Relaxed structures: SrAl4

In SrAl4, one Sr atom in 5 was replaced by Y, Cs or La. All runs used one cell of 25 atoms, in which the atoms and the lattice relaxed.

Y substituting for Sr in SrAl4 (I4/mmm), 1 in 5, relaxed in PBEsol (VASP):
{"group": "I4/m", "cell": {"a": 9.782, "c": 11.138}, "sites": [["Al", "4d", 0, 0.5, 0.25], ["Al", "4e", 0, 0, 0.3852], ["Al", "16i", 0.0981, 0.703, 0.115], ["Al", "16i", 0.1001, 0.1981, 0.2504], ["Sr", "8h", 0.1002, 0.7002, 0.5], ["Y", "2a", 0, 0, 0]]}

Cs substituting for Sr in SrAl4 (I4/mmm), 1 in 5, relaxed in PBEsol (VASP):
{"group": "I4/m", "cell": {"a": 9.909, "c": 11.333}, "sites": [["Al", "4d", 0, 0.5, 0.25], ["Al", "4e", 0, 0, 0.3837], ["Al", "16i", 0.0996, 0.202, 0.2495], ["Al", "16i", 0.1015, 0.6978, 0.1157], ["Cs", "2a", 0, 0, 0], ["Sr", "8h", 0.0994, 0.7, 0.5]]}

La substituting for Sr in SrAl4 (I4/mmm), 1 in 5, relaxed in PBEsol (VASP):
{"group": "I4/m", "cell": {"a": 9.847, "c": 11.125}, "sites": [["Al", "4d", 0, 0.5, 0.25], ["Al", "4e", 0, 0, 0.3838], ["Al", "16i", 0.0996, 0.1989, 0.2489], ["Al", "16i", 0.1001, 0.7003, 0.1157], ["La", "2a", 0, 0, 0], ["Sr", "8h", 0.1006, 0.7003, 0.5]]}
